Triclinic In2Si2S3O3 from first principles

In2Si2S3O3 was built from AlSiO3 (P-31m) by replacing 50% of the O by S in an ordered pattern, then replacing Al by In.

Our DFT code relaxed the cell in r2SCAN, with our DFT code's soft PAW datasets, plane waves to 500 eV, Gaussian smearing of 0.02 eV. That geometry also served for the hybrid HSE06 (VASP). A copy was also relaxed with PBEsol (our DFT code).

Computing times, on virtual CPUs of a shared AMD EPYC server
Method | k-points | One run
r2SCAN (our DFT code) | 6×6×5 | 2.6 min on 1 CPU
PBEsol (our DFT code) | 6×6×5 | 95 s on 1 CPU
r2SCAN+D3(BJ)-ATM (our DFT code) | 6×6×5 | 66 s on 1 CPU
DD-r2SCANH (our DFT code) | 3×3×3 | 86 s on 1 CPU
HSE06 (VASP) | 3×3×3 | not given
One run is the wall time to compute the 10-atom cell from scratch, at fixed geometry with those k-points, plus any analysis of its bands, orbitals and charges, which differs between methods. One run of DD-r2SCANH (our DFT code) leaves out the run for its permittivity.

The formation energy's elemental references include the S8 molecule.

Property | r2SCAN | HSE06 | PBEsol
Band gap (eV) | 2.01 | 2.66 | 1.58
Formation energy (eV/atom) | −1.373 | n/a | −1.233
Volume per atom (Å³) | 17.22 | n/a | 17.10
Mean static permittivity | 11.3 | n/a | 12.3
Bulk modulus (GPa) | n/a | n/a | 74
Harmonic-mean electron mass (m_e) | 0.529 | n/a | 0.530

In r2SCAN the gap is indirect. The machine-learned potential SevenNet-0 disagrees on the bulk modulus, giving 47 GPa.

At 0 K, r2SCAN finds no imaginary vibration at the zone centre.

data_In2Si2S3O3
_symmetry_space_group_name_H-M 'P1'
_symmetry_Int_Tables_number 1
_cell_length_a 5.553
_cell_length_b 5.71
_cell_length_c 6.149
_cell_angle_alpha 87.28
_cell_angle_beta 81.28
_cell_angle_gamma 63.37
loop_
_atom_site_label
_atom_site_fract_x
_atom_site_fract_y
_atom_site_fract_z
S1 0.6227 0.3234 0.255
S2 0.3732 0.6736 0.724
S3 0.9687 0.6605 0.2725
O1 0.0197 0.2893 0.7985
O2 0.2837 0.006 0.1624
O3 0.7283 0.0001 0.8129
In1 0.6669 0.6799 0.9988
In2 0.3312 0.3111 0.965
Si1 0.0098 0.0159 0.3111
Si2 0.9959 0.04 0.6999